Tetragonal CuBGeS4 from first principles

CuBGeS4 was modelled from AgBGeO4 (I-4) by replacing O by S, then replacing Ag by Cu.

Method
PBEsol: plane-wave DFT (VASP), gave the structure
HSE06: hybrid DFT (VASP), relaxed for itself
PET-MAD-S 1.6: machine-learned potential, relaxed for itself
MS0: meta-GGA DFT (VASP), relaxed for itself

Computing times, on virtual CPUs of a shared Intel Xeon server
Method | k-points | One run
PBEsol (VASP) | 6×6×6 | 98 s on 1 CPU
MS0 (VASP) | 6×6×6 | 3.6 min on 4 CPUs
DSH (VASP) | 3×3×3 | 1.8 min on 4 CPUs
HSE06 (VASP) | 3×3×3 | 2.6 min on 4 CPUs
PET-MAD-S 1.6 | n/a | under 1 s on 1 CPU
One run is the wall time to compute the 7-atom cell from scratch, at fixed geometry with those k-points, plus any analysis of its bands, orbitals and charges, which differs between methods. One run of DSH (VASP) leaves out the run for its permittivity. Semilocal runs correct the energies, forces and stresses of HSE06 (VASP) for a coarse k-mesh, and a single run's time leaves them out.

The formation energy's elemental references include the S8 molecule. MS0 is the first meta-GGA “made simple”. MS0 typically makes a semiconductor's gap 0.6 eV too narrow. The HSE06 k-mesh is coarse, which can put its gap about 0.05 eV off.

Structure
The crystal is tetragonal (I-4). Its primitive cell in extended XYZ format, in Å:
7
Lattice="-2.5958 2.5958 4.5485 2.5958 -2.5958 4.5485 2.5958 2.5958 -4.5485" pbc="T T T"
B 2.596 0 2.274
S 1.423 -1.173 3.249
S 1.423 1.173 1.3
S 1.173 3.769 -1.3
S 1.173 1.423 5.848
Ge 0 0 4.549
Cu 0 0 0

Cu has 4 S at 2.26 Å; Ge has 4 S at 2.26 Å; B has 4 S at 1.92 Å.

Properties
Band gap (eV): PBEsol gives 1.58, HSE06 gives 2.98, MS0 gives 1.96
Formation energy (eV/atom): PBEsol gives −0.406, HSE06 gives −0.430, PET-MAD-S 1.6 gives −0.481, MS0 gives −0.400
Volume per atom (Å³): PBEsol gives 17.51, HSE06 gives 18.05, PET-MAD-S 1.6 gives 17.98, MS0 gives 17.94
Mean static permittivity: PBEsol gives 10.6
Bulk modulus (GPa): PBEsol gives 68, PET-MAD-S 1.6 gives 65
Harmonic-mean electron mass (m_e): HSE06 gives 0.387, MS0 gives 0.370
Long-wavelength refractive index: PBEsol gives 2.94
Shear modulus (GPa): PBEsol gives 37, PET-MAD-S 1.6 gives 34

In PBEsol the gap is nearly direct; the valence edge is mainly Cu d and S p; the conduction edge is mainly S p and Ge s.

Stability
At 0 K, PBEsol finds no imaginary vibration at the zone centre.